Relaxed structures: GaN

The outermost plane of Ga on both faces of a (10-10) film of GaN was replaced by B, Al or In. The film has 20 atoms in its cell. They relaxed, at the in-plane lattice that an earlier step gave it.

A (10-10) film of GaN, about 14 Å thick, relaxed in PBEsol:
20
Lattice="3.1826 0 0 0 5.1854 0 0 0 24.9439" pbc="T T F"
N 1.591 3.246 6.516
Ga 1.591 5.039 6.78
Ga 0 2.63 7.322
N 0 0.683 7.403
N 0 3.243 9.254
Ga 0 5.184 9.301
N 1.591 0.662 10.176
Ga 1.591 2.622 10.157
Ga 1.591 0.016 12.024
N 1.591 3.25 12.013
N 0 0.657 12.931
Ga 0 2.609 12.919
Ga 0 0.029 14.787
N 0 3.255 14.767
Ga 1.591 2.591 15.642
N 1.591 0.65 15.69
N 1.591 3.276 17.541
Ga 1.591 0.038 17.622
Ga 0 2.446 18.164
N 0 0.654 18.427

A (10-10) film of GaN, about 14 Å thick, with B for the outermost Ga, relaxed in PBEsol:
20
Lattice="3.1826 0 0 0 5.1854 0 0 0 24.9114" pbc="T T F"
N 1.591 3.643 6.847
B 1.591 5.022 6.994
N 0 0.607 7.291
Ga 0 2.674 7.367
Ga 0 5.137 9.24
N 0 3.185 9.283
N 1.591 0.602 10.135
Ga 1.591 2.56 10.173
N 1.591 3.19 12.021
Ga 1.591 5.141 11.985
N 0 0.598 12.89
Ga 0 2.548 12.926
Ga 0 5.152 14.739
N 0 3.195 14.777
N 1.591 0.593 15.628
Ga 1.591 2.544 15.671
Ga 1.591 0.081 17.544
N 1.591 3.2 17.621
B 0 2.429 17.918
N 0 1.05 18.065

A (10-10) film of GaN, about 14 Å thick, with Al for the outermost Ga, relaxed in PBEsol:
20
Lattice="3.1826 0 0 0 5.1854 0 0 0 24.9114" pbc="T T F"
N 1.591 3.313 6.557
Al 1.591 5.07 6.806
Ga 0 2.641 7.309
N 0 0.665 7.355
N 0 3.228 9.251
Ga 0 5.169 9.278
Ga 1.591 2.608 10.147
N 1.591 0.647 10.153
N 1.591 3.234 12.004
Ga 1.591 5.185 12.003
N 0 0.641 12.907
Ga 0 2.592 12.908
Ga 0 0.015 14.764
N 0 3.24 14.759
Ga 1.591 2.577 15.633
N 1.591 0.635 15.66
Ga 1.591 0.048 17.602
N 1.591 3.258 17.556
Al 0 2.478 18.105
N 0 0.721 18.355

A (10-10) film of GaN, about 14 Å thick, with In for the outermost Ga, relaxed in PBEsol:
20
Lattice="3.1826 0 0 0 5.1854 0 0 0 24.9114" pbc="T T F"
N 1.591 3.048 6.344
In 1.591 5.099 6.417
Ga 0 2.632 7.315
N 0 0.727 7.476
N 0 3.266 9.213
Ga 0 0.018 9.286
Ga 1.591 2.629 10.128
N 1.591 0.676 10.181
Ga 1.591 0.031 12.019
N 1.591 3.264 11.979
N 0 0.671 12.933
Ga 0 2.623 12.893
N 0 3.268 14.731
Ga 0 0.036 14.783
Ga 1.591 2.611 15.625
N 1.591 0.673 15.698
N 1.591 3.32 17.435
Ga 1.591 0.04 17.596
In 0 2.507 18.494
N 0 0.455 18.568
